Relaxed structures: GeSi2N4

In GeSi2N4, one N atom in 16 was replaced by C, O or S. All runs used one cell of 28 atoms, in which the atoms and the lattice relaxed.

GeSi2N4 (I41/amd), relaxed in r2SCAN (VASP):
{"group": "I4_1/amd", "origin": 2, "cell": {"a": 5.578, "c": 7.887}, "sites": [["Ge", "4b", 0, 0.25, 0.375], ["N", "16h", 0, 0.0231, 0.7615], ["Si", "8c", 0, 0, 0]]}

GeSi2N4 (started in I41/amd), relaxed in PBEsol (VASP):
{"group": "Fd-3m", "origin": 2, "cell": {"a": 7.896}, "sites": [["Ge", "8a", 0.125, 0.125, 0.125], ["N", "32e", 0.0114, 0.0114, 0.7386], ["Si", "16d", 0, 0, 0.5]]}

C substituting for N in GeSi2N4 (I41/amd), 1 in 16, relaxed in r2SCAN (VASP):
28
Lattice="3.9622 0.0146 3.9622 3.9456 0 -3.9456 0.0145 7.9352 0.0145" pbc="T T T"
N 3.048 0.883 -3.042
Si 2.973 6.943 -2.941
N 2.884 5.075 -2.841
Ge 1.977 1.972 -1.968
N 5.012 1.078 -1.076
N 1.104 5.075 -1.061
N 2.886 6.861 -1.059
Si 4.92 2.974 -0.988
Si 2.972 4.983 -0.973
Si 1.005 6.943 -0.973
N 0.904 0.883 -0.897
N 3.055 3.076 -0.891
N 4.851 4.879 -0.873
Ge 0.014 4 0.014
Ge 3.963 7.933 0.018
N 4.869 3.079 0.923
N 3.072 4.879 0.906
N 0.912 7.037 0.912
Si 0.989 0.986 0.989
Si 2.958 2.974 0.974
Si 4.959 4.978 1.014
N 2.869 1.078 1.067
N 1.09 2.886 1.09
N 5.046 6.862 1.101
Ge 1.995 5.957 1.995
C 2.919 2.898 2.919
Si 2.963 0.991 2.963
N 3.076 7.045 3.076

C substituting for N in GeSi2N4 (I41/amd), 1 in 16, relaxed in PBEsol (VASP):
28
Lattice="3.9659 0.0158 3.9659 3.9488 0 -3.9488 0.0158 7.9425 0.0158" pbc="T T T"
N 3.049 0.885 -3.045
Si 2.976 6.949 -2.942
N 2.889 5.079 -2.843
Ge 1.979 1.975 -1.97
N 5.016 1.079 -1.076
N 1.106 5.079 -1.06
N 2.891 6.868 -1.058
Si 4.926 2.977 -0.986
Si 2.976 4.986 -0.973
Si 1.007 6.949 -0.973
N 0.904 0.885 -0.899
N 3.057 3.079 -0.892
N 4.858 4.884 -0.873
Ge 0.016 4.004 0.016
Ge 3.968 7.94 0.019
N 4.874 3.082 0.925
N 3.076 4.884 0.909
N 0.915 7.043 0.915
Si 0.989 0.989 0.989
Si 2.962 2.977 0.978
Si 4.965 4.982 1.016
N 2.873 1.079 1.067
N 1.09 2.889 1.09
N 5.051 6.869 1.102
Ge 1.998 5.963 1.998
C 2.923 2.905 2.923
Si 2.965 0.992 2.965
N 3.079 7.051 3.079

O substituting for N in GeSi2N4 (I41/amd), 1 in 16, relaxed in r2SCAN (VASP):
28
Lattice="3.9785 0.0484 3.9785 3.9467 0 -3.9467 0.0485 7.9413 0.0485" pbc="T T T"
Si 3.01 6.961 -2.9
N 2.92 5.11 -2.777
N 5.03 1.098 -1.059
Si 4.917 2.974 -0.976
N 1.17 5.11 -1.027
N 2.933 6.893 -1.014
N 3.07 3.087 -0.876
Si 3.018 5.008 -0.928
Si 1.047 6.961 -0.937
N 4.916 4.874 -0.83
Ge 0.06 4.042 0.06
Ge 4.011 7.958 0.064
N 7.027 0.966 0.907
N 4.879 3.1 0.932
Si 0.987 1.01 0.987
Si 2.971 2.974 0.97
N 3.116 4.874 0.969
N 0.955 7.064 0.955
N 2.887 1.098 1.083
N 1.126 2.905 1.126
Si 5.013 5.006 1.067
N 5.096 6.907 1.15
Ge 5.956 2.04 2.009
Ge 2.042 5.968 2.042
O 2.796 2.787 2.796
Si 2.956 0.966 2.956
N 4.854 0.966 3.08
N 3.127 7.072 3.127

O substituting for N in GeSi2N4 (I41/amd), 1 in 16, relaxed in PBEsol (VASP):
28
Lattice="3.9817 0.0471 3.9817 3.9505 0 -3.9505 0.0472 7.9475 0.0472" pbc="T T T"
Si 3.011 6.965 -2.905
N 2.92 5.109 -2.785
N 5.036 1.101 -1.059
Si 4.92 2.978 -0.976
N 1.166 5.109 -1.03
N 2.934 6.896 -1.016
N 3.07 3.089 -0.881
Si 3.019 5.009 -0.931
Si 1.046 6.965 -0.94
N 4.918 4.877 -0.835
Ge 0.059 4.042 0.059
Ge 4.013 7.964 0.063
N 7.032 0.965 0.908
N 4.882 3.101 0.931
Si 0.989 1.01 0.989
Si 2.975 2.978 0.969
N 3.116 4.877 0.968
N 0.955 7.068 0.955
N 2.892 1.101 1.086
N 1.126 2.907 1.126
Si 5.015 5.009 1.064
N 5.099 6.911 1.148
Ge 5.96 2.039 2.01
Ge 2.041 5.971 2.041
O 2.809 2.802 2.809
Si 2.961 0.965 2.961
N 4.859 0.965 3.082
N 3.128 7.074 3.128

S substituting for N in GeSi2N4 (I41/amd), 1 in 16, relaxed in r2SCAN (VASP):
28
Lattice="3.9854 -0.0396 3.9854 4.0341 0 -4.0341 -0.0398 8.0356 -0.0398" pbc="T T T"
N 2.857 5.183 -2.901
N 1.133 5.183 -1.177
N 5.104 1.062 -1.141
Si 4.877 2.955 -1.05
Si 2.982 5.094 -1.052
N 2.897 6.977 -1.138
N 3.03 3.046 -1.004
N 4.842 4.888 -0.941
Ge 4.018 -0.017 -0.016
Ge 0.334 4.382 0.334
N 7.083 0.822 0.841
Si 2.984 2.955 0.843
N 4.857 3.052 0.822
N 3.093 4.888 0.808
N 0.839 7.145 0.839
Si 4.969 4.993 0.935
Si 6.948 6.998 0.933
Si 0.977 0.968 0.977
N 5.054 6.915 1.019
N 2.893 1.062 1.07
N 1.141 2.839 1.141
Ge 5.931 1.912 1.897
Ge 1.886 5.92 1.886
Si 4.967 6.998 2.914
Si 2.96 0.798 2.96
N 4.875 0.822 3.049
S 3.047 3.027 3.047
N 3.009 7.018 3.009

S substituting for N in GeSi2N4 (I41/amd), 1 in 16, relaxed in PBEsol (VASP):
28
Lattice="3.989 -0.0388 3.989 4.036 0 -4.036 -0.0389 8.0392 -0.0389" pbc="T T T"
N 2.857 5.182 -2.905
N 1.131 5.182 -1.179
N 5.106 1.063 -1.141
Si 4.881 2.957 -1.052
Si 2.983 5.09 -1.053
N 2.9 6.981 -1.136
N 3.028 3.053 -1.008
N 4.848 4.89 -0.947
Ge 4.022 -0.015 -0.014
Ge 0.338 4.388 0.338
N 7.088 0.825 0.843
Si 2.984 2.957 0.845
N 4.859 3.056 0.823
N 3.089 4.89 0.812
N 0.843 7.142 0.843
Si 4.971 4.993 0.935
Si 6.955 7.001 0.938
Si 0.977 0.969 0.977
N 5.056 6.917 1.021
N 2.895 1.063 1.071
N 1.141 2.84 1.141
Ge 5.932 1.914 1.896
Ge 1.898 5.929 1.898
Si 4.974 7.001 2.919
Si 2.963 0.804 2.963
N 3.016 7.021 3.016
N 4.879 0.825 3.052
S 3.053 3.031 3.053
